Relaxed structures: Zn2STe

Films of Zn2STe with (11-20) faces were cut to different thicknesses. Each has the bulk's composition, and bare surfaces. Indices refer to the conventional cell of the ordered crystal (R3m). On the cubic axes of the simpler crystal in which S and Te aren't told apart, (11-20) is of the type {110}. The in-plane lattice was held at the bulk's, and all atoms relaxed.

The (11-20) surface of Zn2STe (R3m), 4.1 Å film, relaxed in PBE (GPAW):
8
Lattice="7.1236 0.0004 0 -2.3731 6.714 0 0 0 15.0601" pbc="T T F"
Te 1.363 4.072 6.094
S 6.121 0.708 6.588
Zn 0.944 1.758 7.235
Zn 3.448 5.212 7.185
Zn -0.243 5.115 7.825
Zn 4.634 1.855 7.875
S 4.934 4.065 8.472
Te 2.55 0.715 8.966

The (11-20) surface of Zn2STe (R3m), 6.2 Å film, relaxed in PBE (GPAW):
12
Lattice="7.1236 0.0004 0 -2.3731 6.714 0 0 0 17.1201" pbc="T T F"
Te 1.198 4.24 6.183
S 5.986 0.763 6.561
Zn 0.887 1.771 6.847
Zn 3.476 5.212 7.024
Te 2.536 0.745 8.56
Zn 5.043 1.626 8.56
S 4.887 4.092 8.56
Zn 0.068 4.814 8.56
Zn 3.476 5.212 10.096
Zn 0.887 1.771 10.273
S 5.986 0.763 10.559
Te 1.198 4.24 10.937

The (11-20) surface of Zn2STe (R3m), 8.2 Å film, relaxed in PBE (GPAW):
16
Lattice="7.1236 0.0004 0 -2.3731 6.714 0 0 0 19.1802" pbc="T T F"
Te 1.228 4.227 6.049
S 5.975 0.776 6.65
Zn 0.863 1.831 6.945
Zn 3.404 5.223 7.122
Zn -0.028 4.873 8.289
Zn 4.983 1.677 8.556
S 4.852 4.124 8.589
Te 2.474 0.77 8.662
Te 1.287 4.127 10.518
S 6.039 0.767 10.591
Zn 3.796 5.034 10.624
Zn 1.158 1.516 10.891
Zn 4.591 1.866 12.059
Zn -0.324 5.188 12.235
S 4.789 4.133 12.531
Te 2.414 0.87 13.131
